Relaxed structures: NiO

A uniaxial stress strained NiO along [100]. Positive strain is tensile. The atoms and the rest of the lattice relaxed, so that the only stress is the imposed one.

NiO (P42/mmc), relaxed in LDA (CP2K):
{"group": "P4_2/mmc", "cell": {"a": 2.736, "c": 4.932}, "sites": [["Ni", "2c", 0, 0.5, 0], ["O", "2e", 0, 0, 0.25]]}

NiO (P42/mmc), -2% uniaxial strain along [100], relaxed in PBEsol (VASP):
{"group": "Pmmm", "cell": {"a": 2.727, "b": 2.791, "c": 4.992}, "sites": [["Ni", "1d", 0.5, 0, 0.5], ["Ni", "1e", 0, 0.5, 0], ["O", "2q", 0, 0, 0.2483]]}

NiO (P42/mmc), -2% uniaxial strain along [100], relaxed in PBE (our DFT code):
{"group": "Pmmm", "cell": {"a": 2.773, "b": 2.84, "c": 5.039}, "sites": [["Ni", "1d", 0.5, 0, 0.5], ["Ni", "1e", 0, 0.5, 0], ["O", "2q", 0, 0, 0.2485]]}

NiO (P42/mmc), -2% uniaxial strain along [100], relaxed in r2SCAN (our DFT code):
{"group": "Pmmm", "cell": {"a": 2.733, "b": 2.797, "c": 4.99}, "sites": [["Ni", "1d", 0.5, 0, 0.5], ["Ni", "1e", 0, 0.5, 0], ["O", "2q", 0, 0, 0.2485]]}

NiO (P42/mmc), -2% uniaxial strain along [100], relaxed in LDA (CP2K):
{"group": "Pmmm", "cell": {"a": 2.681, "b": 2.744, "c": 4.966}, "sites": [["Ni", "1d", 0.5, 0, 0.5], ["Ni", "1e", 0, 0.5, 0], ["O", "2q", 0, 0, 0.2482]]}

NiO (P42/mmc), -1% uniaxial strain along [100], relaxed in PBEsol (VASP):
{"group": "Pmmm", "cell": {"a": 2.755, "b": 2.787, "c": 4.975}, "sites": [["Ni", "1d", 0.5, 0, 0.5], ["Ni", "1e", 0, 0.5, 0], ["O", "2q", 0, 0, 0.2492]]}

NiO (P42/mmc), -1% uniaxial strain along [100], relaxed in PBE (our DFT code):
{"group": "Pmmm", "cell": {"a": 2.802, "b": 2.835, "c": 5.023}, "sites": [["Ni", "1d", 0.5, 0, 0.5], ["Ni", "1e", 0, 0.5, 0], ["O", "2q", 0, 0, 0.2493]]}

NiO (P42/mmc), -1% uniaxial strain along [100], relaxed in r2SCAN (our DFT code):
{"group": "Pmmm", "cell": {"a": 2.761, "b": 2.793, "c": 4.974}, "sites": [["Ni", "1d", 0.5, 0, 0.5], ["Ni", "1e", 0, 0.5, 0], ["O", "2q", 0, 0, 0.2493]]}

NiO (P42/mmc), -1% uniaxial strain along [100], relaxed in LDA (CP2K):
{"group": "Pmmm", "cell": {"a": 2.708, "b": 2.74, "c": 4.949}, "sites": [["Ni", "1d", 0.5, 0, 0.5], ["Ni", "1e", 0, 0.5, 0], ["O", "2q", 0, 0, 0.2491]]}

NiO (P42/mmc), +1% uniaxial strain along [100], relaxed in PBEsol (VASP):
{"group": "Pmmm", "cell": {"a": 2.778, "b": 2.81, "c": 4.943}, "sites": [["Ni", "1b", 0.5, 0, 0], ["Ni", "1g", 0, 0.5, 0.5], ["O", "2q", 0, 0, 0.2508]]}

NiO (P42/mmc), +1% uniaxial strain along [100], relaxed in PBE (our DFT code):
{"group": "Pmmm", "cell": {"a": 2.825, "b": 2.858, "c": 4.994}, "sites": [["Ni", "1b", 0.5, 0, 0], ["Ni", "1g", 0, 0.5, 0.5], ["O", "2q", 0, 0, 0.2507]]}

NiO (P42/mmc), +1% uniaxial strain along [100], relaxed in r2SCAN (our DFT code):
{"group": "Pmmm", "cell": {"a": 2.786, "b": 2.817, "c": 4.945}, "sites": [["Ni", "1b", 0.5, 0, 0], ["Ni", "1g", 0, 0.5, 0.5], ["O", "2q", 0, 0, 0.2507]]}

NiO (P42/mmc), +1% uniaxial strain along [100], relaxed in LDA (CP2K):
{"group": "Pmmm", "cell": {"a": 2.731, "b": 2.763, "c": 4.915}, "sites": [["Ni", "1b", 0.5, 0, 0], ["Ni", "1g", 0, 0.5, 0.5], ["O", "2q", 0, 0, 0.2509]]}

NiO (P42/mmc), +2% uniaxial strain along [100], relaxed in PBEsol (VASP):
{"group": "Pmmm", "cell": {"a": 2.774, "b": 2.838, "c": 4.928}, "sites": [["Ni", "1b", 0.5, 0, 0], ["Ni", "1g", 0, 0.5, 0.5], ["O", "2q", 0, 0, 0.2516]]}

NiO (P42/mmc), +2% uniaxial strain along [100], relaxed in PBE (our DFT code):
{"group": "Pmmm", "cell": {"a": 2.82, "b": 2.887, "c": 4.981}, "sites": [["Ni", "1b", 0.5, 0, 0], ["Ni", "1g", 0, 0.5, 0.5], ["O", "2q", 0, 0, 0.2514]]}

NiO (P42/mmc), +2% uniaxial strain along [100], relaxed in r2SCAN (our DFT code):
{"group": "Pmmm", "cell": {"a": 2.782, "b": 2.845, "c": 4.932}, "sites": [["Ni", "1b", 0.5, 0, 0], ["Ni", "1g", 0, 0.5, 0.5], ["O", "2q", 0, 0, 0.2514]]}

NiO (P42/mmc), +2% uniaxial strain along [100], relaxed in LDA (CP2K):
{"group": "Pmmm", "cell": {"a": 2.727, "b": 2.79, "c": 4.9}, "sites": [["Ni", "1b", 0.5, 0, 0], ["Ni", "1g", 0, 0.5, 0.5], ["O", "2q", 0, 0, 0.2517]]}

NiO (P42/mmc), +2% uniaxial strain along [100], other dimensions held, relaxed in PBEsol (VASP):
{"group": "Pmmm", "cell": {"a": 2.782, "b": 2.838, "c": 4.959}, "sites": [["Ni", "1b", 0.5, 0, 0], ["Ni", "1g", 0, 0.5, 0.5], ["O", "2q", 0, 0, 0.2513]]}

NiO (P42/mmc), +2% uniaxial strain along [100], other dimensions held, relaxed in PBE (our DFT code):
{"group": "Pmmm", "cell": {"a": 2.83, "b": 2.887, "c": 5.008}, "sites": [["Ni", "1b", 0.5, 0, 0], ["Ni", "1g", 0, 0.5, 0.5], ["O", "2q", 0, 0, 0.2511]]}

NiO (P42/mmc), +2% uniaxial strain along [100], other dimensions held, relaxed in r2SCAN (our DFT code):
{"group": "Pmmm", "cell": {"a": 2.789, "b": 2.845, "c": 4.959}, "sites": [["Ni", "1b", 0.5, 0, 0], ["Ni", "1g", 0, 0.5, 0.5], ["O", "2q", 0, 0, 0.2512]]}

NiO (P42/mmc), +2% uniaxial strain along [100], other dimensions held, relaxed in LDA (CP2K):
{"group": "Pmmm", "cell": {"a": 2.736, "b": 2.79, "c": 4.931}, "sites": [["Ni", "1b", 0.5, 0, 0], ["Ni", "1g", 0, 0.5, 0.5], ["O", "2q", 0, 0, 0.2514]]}
